Relaxed structures: La3Y3TaNbO14

Biaxial strain was applied to La3Y3TaNbO14 in the (001) plane. Positive strain is tensile. Indices refer to the conventional cell of the ordered crystal (P1). The atoms and the rest of the lattice relaxed, so that the only stress is the imposed one.

La3Y3TaNbO14 (P1), relaxed in PBEsol (VASP):
22
Lattice="6.5002 -0.0001 0 0.0036 0.0066 -7.6046 -2.2822 6.1077 0.0001" pbc="T T T"
O 5.368 1.018 -7.597
Y -0.791 3.169 -7.604
O 4.062 3.385 -5.973
O 1.896 5.014 -6.007
Nb 2.13 3.028 -5.729
La 4.19 6.084 -5.731
O 2.389 1.084 -5.578
O 0.205 2.862 -5.365
O 5.195 0.784 -3.812
Y 5.006 2.972 -3.795
O 2.503 3.401 -3.8
O -1.293 5.16 -3.795
La 0.971 5.66 -3.812
O 0.189 2.807 -2.219
O 2.39 1.074 -2.034
La 6.489 0.029 -1.885
Ta 2.136 3.034 -1.883
O 4.065 3.357 -1.614
O 1.886 5.007 -1.607
Y 3.262 0.276 -0.005
O 1.655 2.688 0
O -0.964 5.359 -0.005

La3Y3TaNbO14 (P1), -1.6% biaxial strain in the (001) plane, relaxed in PBEsol (VASP):
22
Lattice="6.3961 -0.0001 0.0005 0.003 0.0056 -7.6807 -2.2458 6.0101 0.0006" pbc="T T T"
O 5.28 1.012 -7.677
O 1.838 4.927 -6.086
O 4.02 3.338 -6.029
La 6.374 0.022 -5.783
Nb 2.11 2.984 -5.785
O 2.357 1.042 -5.614
O 0.188 2.768 -5.436
O 5.106 0.764 -3.843
Y 4.908 2.925 -3.835
O 2.467 3.339 -3.837
O -1.292 5.091 -3.839
La 0.949 5.55 -3.845
O 0.176 2.754 -2.235
O 2.358 1.034 -2.073
La 6.375 0.027 -1.898
Ta 2.108 2.984 -1.899
O 4.025 3.331 -1.639
O 1.833 4.929 -1.599
Y 3.183 0.328 -0.003
O 1.69 2.578 -0.001
Y -0.755 3.13 0
O -0.974 5.298 0.001

La3Y3TaNbO14 (P1), -0.8% biaxial strain in the (001) plane, relaxed in PBEsol (VASP):
22
Lattice="6.4482 -0.0001 0.0004 0.0032 0.006 -7.6416 -2.264 6.059 0.0004" pbc="T T T"
O 5.323 1.016 -7.637
O 4.04 3.358 -6.002
O 1.865 4.968 -6.047
La 6.426 0.009 -5.755
Nb 2.122 3.008 -5.755
O 2.373 1.062 -5.592
O 0.195 2.807 -5.403
O 5.15 0.774 -3.825
Y 4.956 2.948 -3.816
O 2.485 3.371 -3.818
O -1.293 5.125 -3.818
La 0.96 5.605 -3.826
O 0.183 2.784 -2.227
O 2.374 1.054 -2.056
La 6.431 0.024 -1.89
Ta 2.121 3.009 -1.889
O 4.045 3.347 -1.627
O 1.858 4.968 -1.6
Y 3.22 0.307 -0.003
O 1.677 2.625 0
Y -0.775 3.147 0
O -0.969 5.33 -0.001

La3Y3TaNbO14 (P1), +0.8% biaxial strain in the (001) plane, relaxed in PBEsol (VASP):
22
Lattice="6.5522 -0.0001 -0.0006 0.0043 0.0077 -7.5705 -2.3005 6.1567 -0.0006" pbc="T T T"
O 5.415 1.02 -7.556
O 1.631 2.775 -7.569
Y -0.811 3.185 -7.567
O 1.929 5.064 -5.969
O 4.083 3.421 -5.941
Nb 2.134 3.043 -5.705
La 4.208 6.072 -5.716
O 2.405 1.11 -5.575
O 0.218 2.939 -5.32
O 5.238 0.796 -3.807
Y 5.057 2.996 -3.772
O 2.52 3.431 -3.782
O -1.294 5.197 -3.767
La 0.983 5.715 -3.803
O 0.194 2.81 -2.209
O 2.403 1.093 -2.009
La 0.006 0.067 -1.887
Ta 2.155 3.061 -1.877
O 4.085 3.348 -1.597
O 1.912 5.045 -1.621
Y 3.308 0.238 -0.01
O -0.96 5.385 -0.015

La3Y3TaNbO14 (P1), +1.6% biaxial strain in the (001) plane, relaxed in PBEsol (VASP):
22
Lattice="6.6042 -0.0001 -0.0013 0.0052 0.0085 -7.5364 -2.3188 6.2055 -0.0009" pbc="T T T"
O 5.462 1.022 -7.516
O 1.609 2.851 -7.534
Y -0.83 3.203 -7.529
O 4.105 3.454 -5.909
O 1.956 5.111 -5.934
Nb 2.14 3.059 -5.679
La 4.226 6.066 -5.702
O 2.426 1.136 -5.57
O 0.23 3.002 -5.28
O 5.28 0.81 -3.801
O 2.532 3.462 -3.764
La 0.996 5.771 -3.792
Y 5.111 3.022 -3.75
O -1.294 5.236 -3.74
O 0.199 2.803 -2.197
O 2.413 1.11 -1.985
La 0.031 0.125 -1.892
Ta 2.178 3.09 -1.868
O 4.106 3.327 -1.581
O 1.933 5.079 -1.631
Y 3.35 0.205 -0.017
O -0.959 5.412 -0.023

La3Y3TaNbO14 (P1), +1.6% biaxial strain in the (001) plane, other dimensions held, relaxed in PBEsol (VASP):
22
Lattice="6.6042 -0.0001 0 0.0037 0.0068 -7.6041 -2.3188 6.2055 0" pbc="T T T"
O 5.46 1.007 -7.586
O 1.607 2.912 -7.601
Y -0.845 3.193 -7.6
O 4.104 3.458 -5.951
O 1.96 5.12 -5.955
O 2.421 1.134 -5.654
Nb 2.137 3.059 -5.733
La 4.234 6.078 -5.747
O 0.226 2.976 -5.336
O 5.286 0.813 -3.829
Y 5.118 3.026 -3.782
O 2.518 3.424 -3.797
O -1.287 5.243 -3.776
La 1.003 5.788 -3.823
O 0.196 2.798 -2.209
O 2.41 1.11 -1.966
La 0.025 0.102 -1.904
Ta 2.171 3.086 -1.885
O 1.94 5.089 -1.672
O 4.105 3.348 -1.607
Y 3.356 0.169 -0.015
O -0.964 5.403 -0.019
